Trigonal PbSrSbBr from first principles

PbSrSbBr was derived from BaSrPBr (R3m) by replacing Ba by Pb, then replacing P by Sb.

r2SCAN+rVV10: meta-GGA DFT (VASP), gave the structure
HSE06: hybrid DFT (VASP), at the r2SCAN+rVV10 geometry
rev-vdW-DF2: plane-wave DFT (VASP), relaxed for itself
RPA@r2SCAN: random-phase approximation (VASP), at the r2SCAN+rVV10 geometry

Computing times, on virtual CPUs of a shared AMD EPYC server
Method | k-points | One run
r2SCAN+rVV10 (VASP) | 8×8×8 | 4.7 min on 2 CPUs
rev-vdW-DF2 (VASP) | 8×8×8 | 3 min on 1 CPU
SCAN (VASP) | 8×8×8 | 5.2 min on 1 CPU
MS0 (VASP) | 8×8×8 | 7.1 min on 1 CPU
HSE06 (VASP) | 5×5×5 | 7 min on 16 CPUs
RPA@r2SCAN (VASP) | n/a | 3 h on 16 CPUs
HSE06+BSE (VASP) | 8×8×8 | 2.7 h on 16 CPUs
One run is the wall time to compute the 4-atom cell from scratch, at fixed geometry with those k-points, plus any analysis of its bands, orbitals and charges, which differs between methods. The time of a method with +BSE in its name includes its semilocal bands and screening, but not the run whose gap it borrows. The RPA's time for a cell covers about twenty starts of its program, on the primitive cell and several k-meshes, which count as one run.

Spin-orbit coupling is left out of the properties listed below, though the crystal holds Pb and Sb. The formation energy's elemental references include the Br2 molecule. The RPA's numerical error is about 5 meV per atom in a crystal with a clear gap and 15 in one without, or at times three times that, so it doesn't resolve smaller differences. Optical values are for the mean permittivity over polarisations, from direct transitions, broadened by 0.1 eV or more, and lack excitons, local fields and phonons. They have a k-mesh of their own (16×16×16), which can leave them a few per cent off. For HSE06 they come from the transitions of r2SCAN+rVV10, all moved by the difference between the direct gaps, which can jump by a few tenths of an eV where that gap changes its k-point or its bands. The onset of absorption is not the band gap. In tests on known crystals, it was typically 23% too low in PBEsol and 8% too low in r2SCAN, but 9% too high with the hybrid HSE06. In tests on transparent crystals, the index at 589 nm was typically 11% too high in PBEsol and 6% too high in r2SCAN, and 3 or 4% off with the hybrid HSE06. In tests on known crystals, the index and extinction at 193 nm were typically 0.1 off, and at times 0.6. A method whose gap is too narrow can find absorption in a crystal that is really transparent at that wavelength.

Trigonal, R3m (No. 160, hexagonal axes), with a = 4.557 Å, c = 23.728 Å
Sb 3a (0, 0, 0.7343)
Br 3a (0, 0, 0.2221)
Sr 3a (0, 0, 0.4855)
Pb 3a (0, 0, 0.0028)

Sr has 3 Br at 3.11 and 3 Sb at 3.31 Å.

Property | r2SCAN+rVV10 | HSE06 | rev-vdW-DF2 | RPA@r2SCAN
Band gap (eV) | 1.31 | 1.53 | 1.04 | n/a
Formation energy (eV/atom) | −1.293 | n/a | −1.151 | −1.219
Volume per atom (Å³) | 35.56 | n/a | 35.62 | n/a
Onset of strong absorption (10 per μm), in eV | 1.90 | 2.10 | 1.59 | n/a
Reflectance at 589 nm (%) | 32.8 | 32.7 | 34.7 | n/a
Refractive index at 589 nm | 3.55 | 3.60 | 3.65 | n/a
Extinction coefficient at 193 nm | 1.26 | 1.43 | 1.41 | n/a
Bulk modulus (GPa) | n/a | n/a | 23 | n/a

In r2SCAN+rVV10 the gap is indirect.

At 0 K, rev-vdW-DF2 finds no imaginary vibration at the zone centre.